Crystal record: SrPbAl4Te8 (P422)

SrPbAl4Te8 was built from BaPbAl4Te8 (P422; itself made from BaAl2Te4 by substitution) by replacing Ba by Sr.

PBE: plane-wave DFT (VASP), gave the structure
HSE06@PBE: hybrid DFT (GPAW), at the PBE geometry
PET-MAD-S 1.6: machine-learned potential, relaxed for itself

Computing times, on virtual CPUs of a shared server
Method | k-points | One run
PBE (VASP) | 3×3×4 | not given
HSE06@PBE (GPAW) | 2×2×2 | 78 s on 4 CPUs
PET-MAD-S 1.6 | n/a | under 1 s on 1 CPU
One run is the wall time to compute the 14-atom cell from scratch, at fixed geometry with those k-points, plus any analysis of its bands, orbitals and charges, which differs between methods.

The HSE06@PBE k-mesh misses a band edge, which was reached by a step of 0.59 eV along the PBE bands. Spin-orbit coupling is left out of the properties listed below, though the crystal holds Pb and Te. In PBE, the conduction edge lies off the points of symmetry and was only roughly located, which at times puts the electron mass 10% or more off.

Property | Method and value
Band gap (eV) | PBE gives 1.47, HSE06@PBE gives 2.06
Formation energy (eV/atom) | PBE gives −0.642, PET-MAD-S 1.6 gives −0.792
Volume per atom (Å³) | PBE gives 33.52, PET-MAD-S 1.6 gives 33.09
Harmonic-mean electron mass (m_e) | PBE gives 0.274

In PBE the gap is indirect; the valence edge is mainly Te p.

At 0 K, PET-MAD-S 1.6 finds a vibration that is very soft or unstable.

data_SrPbAl4Te8
_symmetry_space_group_name_H-M 'P422'
_symmetry_Int_Tables_number 89
_cell_length_a 8.333
_cell_length_b 8.333
_cell_length_c 6.758
_cell_angle_alpha 90
_cell_angle_beta 90
_cell_angle_gamma 90
loop_
_atom_site_label
_atom_site_fract_x
_atom_site_fract_y
_atom_site_fract_z
Al1 0 0.5 0.5
Al2 0 0.5 0
Te1 0.1765 0.328 0.2477
Sr1 0 0 0
Pb1 0.5 0.5 0

Sr has 8 Te at 3.53 Å; Al has 4 Te at 2.65 to 2.67 Å.